Monoclinic Pb2SnMgSe4 from first principles

Pb2SnMgSe4 was modelled from Pb2SnZnS4 (Pm; itself made from PbS by substitution) by replacing S by Se, then replacing Zn by Mg.

How was it computed?
Our DFT code relaxed the cell in r2SCAN, with our DFT code's soft PAW datasets, plane waves to 500 eV, Gaussian smearing of 0.02 eV. That geometry also served for the hybrid HSE06 (our DFT code). A copy was also relaxed with PBEsol (our DFT code).

Computing times, on virtual CPUs of a shared AMD EPYC server
Method | k-points | One run
r2SCAN (our DFT code) | 4×6×3 | 88 s on 1 CPU
PBEsol (our DFT code) | 4×6×3 | 53 s on 1 CPU
rSCAN (GPAW) | 4×6×3 | not given
rMGGAC (VASP) | 4×6×3 | not given
PBE0 (VASP) | 2×3×2 | not given
HSE06 (our DFT code) | 2×3×2 | 69 s on 1 CPU
One run is the wall time to compute the 8-atom cell from scratch, at fixed geometry with those k-points, plus any analysis of its bands, orbitals and charges, which differs between methods.

Spin-orbit coupling is left out of the properties listed below, though the crystal holds Pb.

Where are the atoms?
The crystal is monoclinic, Pm (No. 6), with a = 7.369 Å, b = 4.023 Å, c = 8.987 Å, β = 107.2°. Its sites are Se 1a (0.883, 0, 0.041), 1b (0.362, 1/2, 0.972), 1b (0.669, 1/2, 0.386), 1a (0.181, 0, 0.531); Mg 1a (0.853, 0, 0.322); Sn 1b (0.668, 1/2, 0.866); Pb 1b (0.032, 1/2, 0.679), 1a (0.352, 0, 0.203).

What does the calculation predict?
Property | r2SCAN | HSE06 | PBEsol
Band gap (eV) | 1.27 | 1.52 | 0.76
Formation energy (eV/atom) | −0.694 | n/a | −0.542
Volume per atom (Å³) | 31.81 | n/a | 30.20
Bulk modulus (GPa) | n/a | n/a | 23

In r2SCAN the gap is indirect; the valence edge is mainly Se p; the conduction edge is mainly Pb p and Sn p. PBE0 typically makes a semiconductor's gap 0.5 eV too wide. The hybrid PBE0 in the program VASP disagrees on the band gap, giving 2.14 eV. Local-orbital vdW-DF in the program SIESTA disagrees on the volume per atom, giving 35.18 Å³.

What is known of its stability?
At 0 K, r2SCAN finds a vibration that is very soft or unstable.